Relaxed structures: RuO2

The crystal structure of RuO2 at 3 GPa was changed from rutile to Pa-3 or fluorite. The composition was held, and the atoms and the lattice relaxed at 3 GPa within each structure's symmetry.

RuO2 (Pa-3), at 3 GPa, relaxed in PBEsol (Quantum ESPRESSO):
{"group": "Pa-3", "cell": {"a": 4.804}, "sites": [["O", "8c", 0.1486, 0.6486, 0.8514], ["Ru", "4a", 0, 0, 0]]}

RuO2 (Fm-3m), at 3 GPa, relaxed in PBEsol (Quantum ESPRESSO):
{"group": "Fm-3m", "cell": {"a": 4.759}, "sites": [["O", "8c", 0.25, 0.25, 0.25], ["Ru", "4a", 0, 0, 0]]}
